Relaxed structures: InGaO2

A second layer was laid on a sheet of InGaO2, in different stackings. The atoms and the in-plane lattice relaxed, and the threefold axis kept the layers from sliding.

A sheet of InGaO2, relaxed in PBE+D3(BJ) (Quantum ESPRESSO):
4
Lattice="3.2518 0 0 -1.6259 2.8161 0 0 0 17.1958" pbc="T T F"
O 0 1.877 6.494
Ga 0 0 7.155
In 0 0 9.822
O 0 1.877 10.734

A sheet of InGaO2, two layers, parallel, O over O, relaxed in PBE+D3(BJ) (Quantum ESPRESSO):
8
Lattice="3.2497 0 0 -1.6248 2.8143 0 0 0 25.1844" pbc="T T F"
O 0 0 6.768
Ga 1.625 0.938 7.428
In 1.625 0.938 10.095
O 0 0 11.012
O 0 0 14.179
Ga 1.625 0.938 14.831
In 1.625 0.938 17.499
O 0 0 18.413

A sheet of InGaO2, two layers, turned 180°, O over In, relaxed in PBE+D3(BJ) (Quantum ESPRESSO) (doubtful):
8
Lattice="3.3061 0 0 -1.653 2.8631 0 0 0 24.4844" pbc="T T F"
O 0 0 7.134
Ga 1.653 0.954 7.758
In 1.653 0.954 10.429
O 0 0 11.28
O 1.653 0.954 13.239
Ga 0 0 13.788
In 0 0 16.461
O 1.653 0.954 17.337

A sheet of InGaO2, two layers, turned 180°, O over O, relaxed in PBE+D3(BJ) (Quantum ESPRESSO):
8
Lattice="3.2506 0 0 -1.6253 2.8151 0 0 0 25.1844" pbc="T T F"
O 0 0 6.79
Ga 1.625 0.938 7.45
In 1.625 0.938 10.117
O 0 0 11.033
O 0 0 14.159
Ga 0 1.877 14.81
In 0 1.877 17.477
O 0 0 18.389

A sheet of InGaO2, two layers, turned 180°, O over a hollow, relaxed in PBE+D3(BJ) (Quantum ESPRESSO):
8
Lattice="3.2538 0 0 -1.6269 2.8178 0 0 0 24.4844" pbc="T T F"
O 0 0 6.709
Ga 1.627 0.939 7.365
In 1.627 0.939 10.031
O 0 0 10.943
O 0 1.879 13.547
Ga 1.627 0.939 14.196
In 1.627 0.939 16.861
O 0 1.879 17.773
